Crystal record: YScInN3 (Pmmm)

YScInN3 was derived from YSc2N3 (Pmmm; itself made from ScN by substitution) by replacing 50% of the Sc by Al in an ordered pattern, then replacing Al by In.

Method
The geometry is from PBE (VASP, 520 eV cutoff) under symmetry constraints. Values from the machine-learned potential PET-MAD-S 1.6+D3(BJ) follow a separate relaxation.

Computing times, on virtual CPUs of a shared server
Method | k-points | One run
PBE (VASP) | 8×5×3 | 3.8 min on 2 CPUs
PET-MAD-S 1.6+D3(BJ) | n/a | under 1 s on 1 CPU
One run is the wall time to compute the 12-atom cell from scratch, at fixed geometry with those k-points, plus any analysis of its bands, orbitals and charges, which differs between methods.

Properties
Band gap (eV): PBE gives 1.02
Formation energy (eV/atom): PBE gives −1.057, PET-MAD-S 1.6+D3(BJ) gives −1.428
Volume per atom (Å³): PBE gives 13.17, PET-MAD-S 1.6+D3(BJ) gives 12.78
Bulk modulus (GPa): PET-MAD-S 1.6+D3(BJ) gives 184
Harmonic-mean electron mass (m_e): PBE gives 0.345

In PBE the gap is nearly direct; the valence edge is mainly N p.

Stability
At 0 K, PET-MAD-S 1.6+D3(BJ) finds no imaginary vibration in a supercell of 48 atoms.

Structure
data_YScInN3
_symmetry_space_group_name_H-M 'Pmmm'
_symmetry_Int_Tables_number 47
_cell_length_a 3.35
_cell_length_b 4.741
_cell_length_c 9.953
_cell_angle_alpha 90
_cell_angle_beta 90
_cell_angle_gamma 90
loop_
_atom_site_label
_atom_site_fract_x
_atom_site_fract_y
_atom_site_fract_z
N1 0 0.5 0
N2 0.5 0 0.1813
N3 0 0.5 0.3363
N4 0.5 0 0.5
In1 0 0 0
Sc1 0 0 0.3399
In2 0.5 0.5 0.5
Y1 0.5 0.5 0.1717

Y has 6 N at 2.34 to 2.39 Å; Sc has 6 N at 2.30 to 2.37 Å; In has 6 N at 2.34 to 2.46 Å.